Relaxed structures: ZnSiP2

Superlattices of ZnSiP2 and ZnSiAs2 were built with (001) interfaces. Each has n planes of P and then n of As, and n was varied. Each stands free: its atoms and lattice relaxed, so the two kinds of layer share one in-plane lattice. The two pure crystals are given unstrained, in the same structure.

ZnSiP2 (I-42d), relaxed in HSE06 (VASP):
{"group": "I-42d", "cell": {"a": 5.397, "c": 10.456}, "sites": [["P", "8d", 0.2297, 0.75, 0.625], ["Si", "4b", 0, 0, 0.5], ["Zn", "4a", 0, 0, 0]]}

ZnSiAsP (I212121), 1 + 1 superlattice, relaxed in HSE06 (VASP):
{"group": "I2_12_12_1", "cell": {"a": 5.486, "b": 5.53, "c": 10.694}, "sites": [["As", "4a", 0.237, 0, 0.75], ["P", "4b", 0.25, 0.4771, 0], ["Si", "4c", 0, 0.25, 0.8789], ["Zn", "4c", 0, 0.25, 0.3821]]}

ZnSiAsP (I212121), 1 + 1 superlattice, relaxed in PBEsol (VASP):
{"group": "I2_12_12_1", "cell": {"a": 5.449, "b": 5.491, "c": 10.696}, "sites": [["As", "4a", 0.243, 0, 0.75], ["P", "4b", 0.25, 0.482, 0], ["Si", "4c", 0, 0.25, 0.8787], ["Zn", "4c", 0, 0.25, 0.3833]]}

ZnSiAsP (I212121), 1 + 1 superlattice, relaxed in r2SCAN (VASP):
{"group": "I2_12_12_1", "cell": {"a": 5.465, "b": 5.505, "c": 10.697}, "sites": [["As", "4a", 0.2401, 0, 0.75], ["P", "4b", 0.25, 0.4798, 0], ["Si", "4c", 0, 0.25, 0.8788], ["Zn", "4c", 0, 0.25, 0.3828]]}

ZnSiAsP (P-4), 2 + 2 superlattice, relaxed in PBEsol (VASP):
{"group": "P-4", "cell": {"a": 5.473, "c": 10.689}, "sites": [["As", "4h", 0.2427, 0.752, 0.6304], ["P", "4h", 0.2485, 0.2679, 0.8804], ["Si", "1b", 0, 0, 0.5], ["Si", "1c", 0.5, 0.5, 0], ["Si", "2g", 0, 0.5, 0.7586], ["Zn", "1a", 0, 0, 0], ["Zn", "1d", 0.5, 0.5, 0.5], ["Zn", "2g", 0, 0.5, 0.2354]]}

ZnSiAsP (P-4), 2 + 2 superlattice, relaxed in r2SCAN (VASP):
{"group": "P-4", "cell": {"a": 5.486, "c": 10.696}, "sites": [["As", "4h", 0.2395, 0.7512, 0.63], ["P", "4h", 0.2491, 0.2698, 0.88], ["Si", "1b", 0, 0, 0.5], ["Si", "1c", 0.5, 0.5, 0], ["Si", "2g", 0, 0.5, 0.7588], ["Zn", "1a", 0, 0, 0], ["Zn", "1d", 0.5, 0.5, 0.5], ["Zn", "2g", 0, 0.5, 0.2373]]}

ZnSiAs2 (I-42d), relaxed in HSE06 (VASP):
{"group": "I-42d", "cell": {"a": 5.624, "c": 10.922}, "sites": [["As", "8d", 0.2344, 0.75, 0.625], ["Si", "4b", 0, 0, 0.5], ["Zn", "4a", 0, 0, 0]]}
